Relaxed structures: HfTi2N3

One point defect at a time was put into HfTi2N3: Hf-on-Ti antisite (site 2 of 2); H interstitial. The perfect cell has 24 atoms. Its lattice was held, and the atoms relaxed.

A neutral Hf-on-Ti antisite (site 2 of 2) in HfTi2N3 (P-1), 24-atom cell, relaxed in r2SCAN:
24
Lattice="0 -6.1545 0 -1.7877 3.0772 5.0317 -6.1862 1.5386 -5.0066" pbc="T T T"
N -6.184 -3.077 -5.002
Ti -5.288 -1.561 -3.771
Ti -5.239 -4.601 -3.739
N -4.419 -3.097 -2.525
N -7.077 -1.539 -2.487
N -4.42 0.02 -2.538
N -7.078 1.539 -2.488
Ti -3.482 -4.61 -1.297
Hf -3.518 -1.539 -1.28
Hf -6.191 0.012 -1.206
Hf -6.206 3.066 -1.205
N -2.682 -3.094 -0.016
N -0.007 -1.542 -0.001
N -2.683 0.019 -0.021
N -5.302 -1.542 0.067
N -5.273 1.542 0.069
Hf -1.798 1.538 1.24
Hf -1.778 -1.538 1.257
Ti -4.477 -0.022 1.306
Ti -4.472 3.1 1.308
N -3.573 -1.543 2.525
N -3.546 1.542 2.53
Ti -2.686 -3.028 3.775
Ti -2.709 -0.047 3.762

A neutral Hf-on-Ti antisite (site 2 of 2) in HfTi2N3 (P-1), 24-atom cell, relaxed in PBEsol:
24
Lattice="0 -6.1151 0 -1.7745 3.0575 4.998 -6.1493 1.5288 -4.9762" pbc="T T T"
Ti -5.223 -4.576 -3.722
Ti -5.255 -1.543 -3.746
N -4.387 -3.084 -2.524
N -7.033 -1.528 -2.472
N -4.389 0.026 -2.533
N -7.035 1.528 -2.474
Ti -3.473 -4.583 -1.286
Hf -3.504 -1.529 -1.272
Hf -6.149 0.011 -1.202
Hf -6.16 3.046 -1.202
N -2.669 -3.081 -0.024
N -0.008 -1.532 -0.002
N -7.921 0.001 0.023
N -2.669 0.024 -0.028
N -5.269 -1.531 0.082
N -5.233 1.531 0.075
Hf -1.774 -1.528 1.248
Hf -1.782 1.528 1.233
Ti -4.437 -0.015 1.293
Ti -4.435 3.073 1.295
N -3.556 -1.532 2.519
N -3.523 1.532 2.512
Ti -2.668 -3.022 3.749
Ti -2.683 -0.035 3.74

A neutral H interstitial in HfTi2N3 (P-1), 24-atom cell, relaxed in r2SCAN:
25
Lattice="0 -6.1545 0 -1.7877 3.0772 5.0317 -6.1862 1.5386 -5.0066" pbc="T T T"
N -6.173 -0.001 -4.997
Ti -5.264 -4.545 -3.71
Ti -5.271 -1.612 -3.715
H -6.086 -3.076 -3.179
N -4.411 0.001 -2.532
N -4.261 -3.079 -2.433
Ti -3.48 -4.612 -1.273
Ti -3.489 -1.541 -1.287
Hf -6.167 0.002 -1.21
Hf -6.18 3.076 -1.214
N -2.694 -3.082 -0.026
N -2.705 0.004 -0.038
N -5.29 -1.546 0.074
N -5.293 1.546 0.072
Hf -1.781 -4.617 1.239
Hf -1.799 -1.538 1.227
Ti -4.464 0.011 1.313
Ti -4.48 3.067 1.328
N -3.587 -1.544 2.523
N -3.565 1.544 2.536
N -0.963 -3.017 2.56
N -0.961 -0.06 2.558
Ti -2.754 -0.017 3.735
Ti -2.738 3.093 3.751
N -1.834 -1.536 4.887

A neutral H interstitial in HfTi2N3 (P-1), 24-atom cell, relaxed in PBEsol:
25
Lattice="0 -6.1151 0 -1.7745 3.0575 4.998 -6.1493 1.5288 -4.9762" pbc="T T T"
N -6.136 0 -4.965
Ti -5.236 -4.533 -3.694
Ti -5.239 -1.583 -3.699
H -6.049 -3.057 -3.166
N -4.378 0.001 -2.521
N -4.243 -3.06 -2.436
Ti -3.471 -4.584 -1.266
Ti -3.475 -1.53 -1.278
Hf -6.137 -3.059 -1.209
Hf -6.128 0.001 -1.204
N -2.687 -3.061 -0.038
N -2.695 0.003 -0.048
N -5.248 -1.535 0.081
N -5.251 1.535 0.078
Hf -1.793 -1.528 1.221
Hf -1.781 1.528 1.229
Ti -4.428 0.01 1.303
Ti -4.442 3.047 1.31
N -0.951 -3.004 2.54
N -3.568 -1.534 2.515
N -0.949 -0.053 2.54
N -3.55 1.534 2.525
Ti -2.725 -0.012 3.718
Ti -2.716 3.069 3.731
N -1.815 -1.526 4.868
